Relaxed structures: Ba2TaSnO6

One point defect at a time was put into Ba2TaSnO6: Ta-on-Sn antisite; Ba vacancy (site 2 of 3). The perfect cell has 40 atoms. Its lattice was held, and the atoms relaxed.

Ba2TaSnO6 (P4/mmm), relaxed in PBEsol:
{"group": "P4/mmm", "cell": {"a": 4.104, "c": 16.52}, "sites": [["Ba", "1a", 0, 0, 0], ["Ba", "1b", 0, 0, 0.5], ["Ba", "2g", 0, 0, 0.2497], ["O", "1c", 0.5, 0.5, 0], ["O", "1d", 0.5, 0.5, 0.5], ["O", "2h", 0.5, 0.5, 0.2561], ["O", "4i", 0, 0.5, 0.1291], ["O", "4i", 0, 0.5, 0.3782], ["Sn", "2h", 0.5, 0.5, 0.1265], ["Ta", "2h", 0.5, 0.5, 0.3777]]}

A neutral Ta-on-Sn antisite in Ba2TaSnO6 (P4/mmm), 40-atom cell, relaxed in PBEsol:
40
Lattice="-4.1038 4.1038 0 -4.1038 -4.1038 0 0 -4.1038 16.5202" pbc="T T T"
Ba -4.104 -4.104 0.039
Ba -4.104 0 0.039
O -6.156 -2.052 0.133
O -2.052 -2.052 0.133
Ta -6.156 -2.052 2.144
O -4.104 -2.052 2.14
Ta -2.052 -2.052 2.148
O -6.156 0 2.14
O -2.052 0 2.14
O -4.104 2.052 2.14
Ba -4.104 -4.104 4.151
O -6.156 -2.052 4.153
O -2.052 -2.052 4.154
Ba -4.104 0 4.151
Ta -6.156 -2.052 6.165
O -4.107 -2.052 6.183
Ta -2.052 -2.052 6.175
O -6.156 -0.003 6.183
O -2.052 0.003 6.183
O -4.101 2.052 6.183
Ba -4.104 -4.104 8.188
O -6.156 -2.052 8.227
O -2.052 -2.052 8.241
Ba -4.104 0 8.188
O -4.157 -6.156 10.216
O -6.156 -4.157 10.216
O -2.052 -4.051 10.216
O -4.051 -2.052 10.216
Sn -6.156 -2.052 10.274
Ta -2.052 -2.052 10.263
O -2.052 -2.052 12.233
O -6.156 -2.052 12.291
Ba -4.104 -4.104 12.445
Ba -4.104 0 12.445
O -4.114 -6.156 14.457
O -6.156 -4.114 14.457
O -2.052 -4.094 14.457
Sn -6.156 -2.052 14.492
O -4.094 -2.052 14.457
Sn -2.052 -2.052 14.5

A neutral Ba vacancy (site 2 of 3) in Ba2TaSnO6 (P4/mmm), 40-atom cell, relaxed in PBEsol:
{"group": "I4/mmm", "cell": {"a": 5.804, "c": 33.04}, "sites": [["Ba", "2b", 0, 0, 0.5], ["Ba", "4e", 0, 0, 0.1224], ["Ba", "4e", 0, 0, 0.2497], ["Ba", "4e", 0, 0, 0.3758], ["O", "4c", 0, 0.5, 0], ["O", "4d", 0, 0.5, 0.25], ["O", "8g", 0, 0.5, 0.1203], ["O", "16m", 0.2454, 0.2454, 0.4384], ["O", "16m", 0.2498, 0.2498, 0.1849], ["Sn", "8g", 0, 0.5, 0.1862], ["Ta", "8g", 0, 0.5, 0.06]]}
